Tetragonal Cr3Pt5 from first principles

This crystal was modelled from V3Pt5 (P4/mmm) by replacing V by Cr.

Our DFT code relaxed the cell in r2SCAN, with our DFT code's soft PAW datasets, plane waves to 500 eV, Gaussian smearing of 0.1 eV. A copy was also relaxed with the hybrid HSE06 (our DFT code), PBEsol (our DFT code) and the machine-learned potential PET-OMat-S.

Computing times, on virtual CPUs of a shared AMD EPYC server
Method | k-points | One run
r2SCAN (our DFT code) | 14×14×3 | 2.5 min on 1 CPU
PBEsol (our DFT code) | 14×14×3 | 89 s on 1 CPU
r2SCAN+rVV10 (our DFT code) | 14×14×3 | 82 s on 1 CPU
HSE06 (our DFT code) | 11×11×3 | 36 s on 16 CPUs
PET-OMat-S | n/a | under 1 s on 1 CPU
PBEsol+DMFT (w2dynamics) | 12×12×2 | not given
One run is the wall time to compute the 8-atom cell from scratch, at fixed geometry with those k-points, plus any analysis of its bands, orbitals and charges, which differs between methods. DMFT's k-points and times are for primitive cells, which can have fewer atoms, and one run covers its bands and all the iterations of its loop.

r2SCAN tends to overstate a metal's moments. HSE06 tends to make a metal's bands too wide and its moments too large, so a GGA is often nearer to measurement. The density of states is a broadened average over interpolated bands, and can be 20% or more from the value at the Fermi level itself. The spins were started parallel, and another order may lie lower.

The crystal is tetragonal (P4/mmm). Its primitive cell in POSCAR format:
Cr3Pt5
1.0
2.8281 0 0
0 2.8281 0
0 0 14.8001
Cr Pt
3 5
Direct
0 0 0
0.5 0.5 0.377
0.5 0.5 0.623
0 0 0.5
0 0 0.2592
0 0 0.7408
0.5 0.5 0.1183
0.5 0.5 0.8817

Property | r2SCAN | HSE06 | PBEsol | PET-OMat-S
Formation energy (eV/atom) | −0.267 | −0.307 | −0.215 | −0.218
Spin moment per atom (μB) | 1.23 | 1.34 | 0.08 | n/a
Volume per atom (Å³) | 14.80 | 14.94 | 13.60 | 14.05
Bulk modulus (GPa) | 204 | n/a | n/a | 216
Density of states at E_F (states/eV per atom) | 0.92 | 0.55 | 1.00 | n/a
Shear modulus (GPa) | 83 | n/a | n/a | 104
Debye temperature from elasticity (K) | 311 | n/a | n/a | 343

It has no band gap in r2SCAN, and the states at the Fermi level are mainly Cr d and Pt d. It has none in HSE06 either. All-electron LDA in the program FLEUR disagrees on the density of states at E_F, giving 1.37 states/eV per atom. Dynamical mean-field theory (PBEsol+DMFT in w2dynamics; U = 4.5 eV and J = 0.7 eV on Cr d) describes the paramagnet at 600 K. Such results depend on U and J. The paramagnet is a bad metal, in which d electrons of Cr scatter too strongly to form quasiparticles, so it has no mass enhancement. It has unscreened d moments of up to 3.4 μB.

At 0 K, PET-OMat-S finds no imaginary vibration at the zone centre.